Tetragonal MgTaSb from first principles

This crystal was derived from MgHfSb (P4/nmm) by replacing Hf by Ta.

Method
Our DFT code relaxed the cell in r2SCAN, with our DFT code's soft PAW datasets, plane waves to 500 eV, Gaussian smearing of 0.1 eV. A copy was also relaxed with the hybrid HSE06 (our DFT code).

Computing times, on virtual CPUs of a shared AMD EPYC server
Method | k-points | One run
r2SCAN (our DFT code) | 9×9×5 | 35 s on 1 CPU
MS-B86bl (VASP) | 9×9×5 | not given
rSCAN (VASP) | 9×9×5 | not given
HSE06 (our DFT code) | 7×7×4 | 57 s on 2 CPUs
One run is the wall time to compute the 6-atom cell from scratch, at fixed geometry with those k-points, plus any analysis of its bands, orbitals and charges, which differs between methods.

The plasma energy is the unscreened one, from the bands' slopes on the Fermi surface, which was sampled on a fine grid of its own, and not on the k-mesh. It is not the plasmon's energy, which is shifted by transitions between bands. Among metals that have been measured, Drude fits to optical data mostly come within 10% of such values for simple and noble metals. They are up to about 40% lower for transition metals and their compounds, and lower still for strongly correlated ones. The mean over directions is a root mean square, and can be far from the value in any one direction: here the values in the basal plane and along c differ by a factor of up to 1.7. Spin-orbit coupling can matter with Ta: in tests on metals with 5d elements, it lowered the plasma energy by 5% typically and 17% at most. The product ρλ of resistivity and mean free path follows from the Fermi surface alone, which was sampled on a fine grid of its own, and not on the k-mesh. It assumes one mean free path λ for all electrons, and gives neither ρ nor λ by itself. The smaller it is, the less resistivity a thin film's or wire's surfaces add. As a guide to real films it is rough: among metals that have been measured, fits to resistivity against thickness match it for some, and are larger for most, at times tenfold. The mean over directions is a harmonic one, and can be far from the value in any one direction: here the values in the basal plane and along c differ by a factor of up to 2.6. Spin-orbit coupling can matter with Ta: in tests on W and Pt, it raised ρλ by 10 to 25%. HSE06 tends to make a metal's bands too wide and its moments too large, so a GGA is often nearer to measurement.

Structure
The crystal is tetragonal (P4/nmm). Its primitive cell in fractional coordinates:
a, b, c = 4.226, 4.226, 7.112 Å; α, β, γ = 90°, 90°, 90°
Mg 0.5 0 0.3122
Mg 0 0.5 0.6878
Sb 0.5 0 0.7185
Sb 0 0.5 0.2815
Ta 0 0 0
Ta 0.5 0.5 0

Properties
Property | Method and value
Formation energy (eV/atom) | r2SCAN gives −0.210, HSE06 gives −0.257
Volume per atom (Å³) | r2SCAN gives 21.17, HSE06 gives 21.10
Drude plasma energy (mean over directions), in eV | r2SCAN gives 2.40
Resistivity times mean free path, ρλ (mean over directions), in 10⁻¹⁶ Ω m² | r2SCAN gives 24.3

It has no band gap in r2SCAN, and the states at the Fermi level are mainly Ta d. It has none in HSE06 either. PBEsol in our DFT code disagrees on the Drude plasma energy (mean over directions), giving 3.34 eV.

Stability
At 0 K, PBEsol in our DFT code finds it unstable against strain.